Relaxed structures: CsRbNa4As2

In CsRbNa4As2, a fraction x of the As atoms was replaced by P. Every composition used one cell of 16 atoms with 4 of these sites, and the atoms and the lattice relaxed.

CsRbNa4As2 (Pmm2), relaxed in HSE06 (VASP):
{"group": "Pmm2", "cell": {"a": 5.092, "b": 6.999, "c": 7.41}, "sites": [["As", "1b", 0, 0.5, 0.7959], ["As", "1c", 0.5, 0, 0.4035], ["Cs", "1a", 0, 0, 0.0225], ["Na", "2g", 0, 0.2163, 0.4913], ["Na", "2h", 0.5, 0.2848, 0.7038], ["Rb", "1d", 0.5, 0.5, 0.1672]]}

CsRbNa4As2 (Pmm2), relaxed in r2SCAN (VASP):
{"group": "Pmm2", "cell": {"a": 5.075, "b": 7.042, "c": 7.35}, "sites": [["As", "1b", 0, 0.5, 0.7929], ["As", "1c", 0.5, 0, 0.4072], ["Cs", "1a", 0, 0, 0.0199], ["Na", "2g", 0, 0.2155, 0.4905], ["Na", "2h", 0.5, 0.2862, 0.7045], ["Rb", "1d", 0.5, 0.5, 0.1692]]}

Cs2Rb2Na8As3P (Fmm2), relaxed in PBEsol (VASP):
{"group": "Fmm2", "cell": {"a": 10.077, "b": 13.644, "c": 14.732}, "sites": [["As", "4a", 0, 0, 0.8467], ["As", "8b", 0.25, 0.25, 0.0516], ["Cs", "8c", 0, 0.2481, 0.238], ["Na", "8c", 0, 0.1359, 0.5076], ["Na", "8c", 0, 0.141, 0.002], ["Na", "16e", 0.2458, 0.1093, 0.3962], ["P", "4a", 0, 0, 0.3536], ["Rb", "8d", 0.2446, 0, 0.1685]]}

Cs2Rb2Na8As3P (Fmm2), relaxed in r2SCAN (VASP):
{"group": "Fmm2", "cell": {"a": 10.087, "b": 13.959, "c": 14.686}, "sites": [["As", "4a", 0, 0, 0.8511], ["As", "8b", 0.25, 0.25, 0.0468], ["Cs", "8c", 0, 0.2483, 0.2402], ["Na", "8c", 0, 0.1384, 0.5063], ["Na", "8c", 0, 0.1438, 0.0015], ["Na", "16e", 0.2464, 0.1066, 0.3972], ["P", "4a", 0, 0, 0.3573], ["Rb", "8d", 0.245, 0, 0.1669]]}

CsRbNa4AsP (C2), relaxed in PBEsol (VASP):
{"group": "C2", "cell": {"a": 10.01, "b": 14.655, "c": 8.435, "beta": 126.34}, "sites": [["As", "2a", 0, 0.0547, 0], ["As", "2b", 0, 0.8467, 0.5], ["Cs", "4c", 0.2433, 0.7367, 0.0039], ["Na", "4c", 0.1321, 0.5084, 0.7734], ["Na", "4c", 0.1326, 0.3934, 0.2737], ["Na", "4c", 0.1464, 0.0026, 0.784], ["Na", "4c", 0.1472, 0.9003, 0.2862], ["P", "2a", 0, 0.5467, 0], ["P", "2b", 0, 0.3536, 0.5], ["Rb", "4c", 0.2443, 0.1681, 0.4997]]}

CsRbNa4AsP (C2), relaxed in r2SCAN (VASP):
{"group": "C2", "cell": {"a": 10.024, "b": 14.602, "c": 8.567, "beta": 125.74}, "sites": [["As", "2a", 0, 0.5498, 0], ["As", "2b", 0, 0.351, 0.5], ["Cs", "4c", 0.243, 0.2392, 0.0037], ["Na", "4c", 0.1354, 0.8941, 0.279], ["Na", "4c", 0.1359, 0.0068, 0.7795], ["Na", "4c", 0.1479, 0.5023, 0.7877], ["Na", "4c", 0.1498, 0.4013, 0.2926], ["P", "2a", 0, 0.0421, 0], ["P", "2b", 0, 0.8572, 0.5], ["Rb", "4c", 0.2452, 0.6666, 0.4997]]}

Cs2Rb2Na8AsP3 (Fmm2), relaxed in PBEsol (VASP):
{"group": "Fmm2", "cell": {"a": 9.947, "b": 13.508, "c": 14.605}, "sites": [["As", "4a", 0, 0, 0.0548], ["Cs", "8d", 0.2412, 0, 0.7374], ["Na", "8c", 0, 0.1375, 0.3925], ["Na", "8c", 0, 0.1442, 0.8999], ["Na", "16e", 0.2454, 0.1114, 0.5047], ["P", "4a", 0, 0, 0.5467], ["P", "8b", 0.25, 0.25, 0.351], ["Rb", "8c", 0, 0.2499, 0.6693]]}

Cs2Rb2Na8AsP3 (Fmm2), relaxed in r2SCAN (VASP):
{"group": "Fmm2", "cell": {"a": 9.964, "b": 13.832, "c": 14.558}, "sites": [["As", "4a", 0, 0, 0.0506], ["Cs", "8d", 0.2398, 0, 0.7399], ["Na", "8c", 0, 0.1403, 0.3917], ["Na", "8c", 0, 0.1477, 0.9023], ["Na", "16e", 0.2447, 0.1088, 0.5041], ["P", "4a", 0, 0, 0.5411], ["P", "8b", 0.25, 0.25, 0.3549], ["Rb", "8c", 0, 0.25, 0.6676]]}

CsRbNa4P2 (Pmm2), relaxed in HSE06 (VASP):
{"group": "Pmm2", "cell": {"a": 4.965, "b": 6.844, "c": 7.297}, "sites": [["Cs", "1a", 0, 0, 0.0256], ["Na", "2g", 0, 0.2167, 0.4921], ["Na", "2h", 0.5, 0.2848, 0.7032], ["P", "1b", 0, 0.5, 0.7926], ["P", "1c", 0.5, 0, 0.4068], ["Rb", "1d", 0.5, 0.5, 0.1636]]}

CsRbNa4P2 (Pmm2), relaxed in PBEsol (VASP):
{"group": "Pmm2", "cell": {"a": 4.942, "b": 6.716, "c": 7.279}, "sites": [["Cs", "1c", 0.5, 0, 0.0282], ["Na", "2g", 0, 0.2801, 0.7061], ["Na", "2h", 0.5, 0.2212, 0.4892], ["P", "1a", 0, 0, 0.4003], ["P", "1d", 0.5, 0.5, 0.798], ["Rb", "1b", 0, 0.5, 0.1621]]}

CsRbNa4P2 (Pmm2), relaxed in r2SCAN (VASP):
{"group": "Pmm2", "cell": {"a": 4.955, "b": 6.853, "c": 7.287}, "sites": [["Cs", "1a", 0, 0, 0.0251], ["Na", "2g", 0, 0.2175, 0.4916], ["Na", "2h", 0.5, 0.2851, 0.7031], ["P", "1b", 0, 0.5, 0.791], ["P", "1c", 0.5, 0, 0.4096], ["Rb", "1d", 0.5, 0.5, 0.1642]]}
